Tetragonal HfCu5Al from first principles

HfCu5Al was derived from HfPt5Al (P4/mmm) by replacing Pt by Cu.

How was it computed?
We optimised the atoms and lattice with plane-wave r2SCAN in our DFT code, keeping the symmetry. We then ran the hybrid HSE06 (our DFT code) on the result. For comparison we relaxed it with PBEsol (our DFT code) and LDA (VASP).

Computing times, on virtual CPUs of a shared AMD EPYC server
Method | k-points | One run
r2SCAN (our DFT code) | 10×10×5 | 43 s on 1 CPU
PBEsol (our DFT code) | 10×10×5 | 41 s on 1 CPU
LDA (VASP) | 10×10×5 | not given
rSCAN (GPAW) | 10×10×5 | not given
M11-L (VASP) | 10×10×5 | not given
HSE06 (our DFT code) | 8×8×4 | 66 s on 4 CPUs
HSE12s (our DFT code) | 8×8×4 | 72 s on 4 CPUs
One run is the wall time to compute the 7-atom cell from scratch, at fixed geometry with those k-points, plus any analysis of its bands, orbitals and charges, which differs between methods.

The cell's proportions changed by 46% as it relaxed. A machine-learned potential finds that this structure, once disturbed, distorts and gains at least 224 meV per atom. HSE06 tends to make a metal's bands too wide and its moments too large, so a GGA is often nearer to measurement. The density of states is a broadened average over interpolated bands, and can be 20% or more from the value at the Fermi level itself.

Where are the atoms?
The crystal is tetragonal (P4/mmm). Its primitive cell in extended XYZ format, in Å:
7
Lattice="4.352 0 0 0 4.352 0 0 0 5.2965" pbc="T T T"
Al 2.176 2.176 2.648
Hf 0 0 0
Cu 2.176 2.176 0
Cu 0 2.176 1.439
Cu 0 2.176 3.858
Cu 2.176 0 1.439
Cu 2.176 0 3.858

What is known of its stability?
At 0 K, PBEsol finds it unstable, with imaginary vibration at the zone centre (down to 76i cm⁻¹). In r2SCAN it is unstable against its elements.

What does the calculation predict?
Property | r2SCAN | HSE06 | PBEsol | LDA
Formation energy (eV/atom) | 0.092 | n/a | 0.093 | 0.085
Volume per atom (Å³) | 14.33 | n/a | 14.17 | 13.73
Density of states at E_F (states/eV per atom) | 0.32 | 0.24 | 0.34 | 0.34
Highest phonon at Γ (cm⁻¹) | n/a | n/a | 324 | n/a

It has no band gap in r2SCAN. It has none in HSE06 or HSE12s either. The machine-learned potential SevenNet-0 has no result, as it relaxes the crystal to another structure.